Computed properties of Mg2AgGaTe3Se (Cm)

This crystal was built from Mg2AgGaS4 (I-42m) by replacing 25% of the S by Se in an ordered pattern, then replacing S by Te.

Method
VASP relaxed the cell in r2SCAN, with PBE PAW potentials (Mg, Ga_d, Se, Ag, Te), a 520 eV cutoff, Gaussian smearing of 0.02 eV. That geometry also served for G0W0@HSE06 (VASP). A copy was also relaxed with PBEsol (VASP).

Computing times, on virtual CPUs of a shared Intel Xeon server
Method | k-points | One run
r2SCAN (VASP) | 6×6×6 | not given
r2SCAN (GPAW) | 6×6×6 | 11 min on 6 CPUs
PBEsol (VASP) | 6×6×6 | not given
r2SCAN+D3(BJ) (GPAW) | 6×6×6 | 12 min on 6 CPUs
LMBJ (VASP) | 6×6×6 | not given
MN12-SX (VASP) | 4×4×4 | not given
HSE06 (VASP) | 3×3×3 | not given
G0W0@HSE06 (VASP) | 3×3×3 | not given
evGW@r2SCAN (VASP) | 3×3×3 | not given
One run is the wall time to compute the 8-atom cell from scratch, at fixed geometry with those k-points, plus any analysis of its bands, orbitals and charges, which differs between methods. Semilocal runs correct the energies, forces and stresses of HSE06 (VASP) for a coarse k-mesh, and a single run's time leaves them out.

The G0W0@HSE06 gap is rough, as its basis and k-mesh aren't fully converged. Spin-orbit coupling is left out of the properties listed below, though the crystal holds Te.

Structure
The crystal is monoclinic (Cm). Its primitive cell in extended XYZ format, in Å:
8
Lattice="-3.1347 3.1347 6.0515 3.1836 -3.1836 6.1019 3.1437 3.1926 -6.0767" pbc="T T T"
Mg 3.069 -0.092 3.13
Mg 0.101 3.258 3.105
Se 1.494 -1.494 4.616
Te 1.659 1.64 1.469
Te -1.455 1.455 4.554
Te 1.553 1.485 7.545
Ga 0.085 -0.085 6.042
Ag 3.136 -3.136 6.024

Properties
Property | r2SCAN | G0W0@HSE06 | PBEsol
Band gap (eV) | 1.73 | 2.68 | 1.17
Formation energy (eV/atom) | −0.757 | n/a | −0.577
Volume per atom (Å³) | 30.41 | n/a | 29.86
Bulk modulus (GPa) | 44 | n/a | 44
Harmonic-mean electron mass (m_e) | 0.165 | n/a | n/a
Harmonic-mean hole mass (m_e) | 0.42 | n/a | n/a

In r2SCAN the gap is direct; the valence edge is mainly Te p and Ag d. evGW@r2SCAN tends to overestimate gaps. The self-consistent evGW@r2SCAN in the program VASP gives a band gap of 2.78 eV. LMBJ in the program VASP disagrees on the harmonic-mean hole mass, giving 0.63 m_e.

Stability
At 0 K, PBEsol finds no imaginary vibration at the zone centre.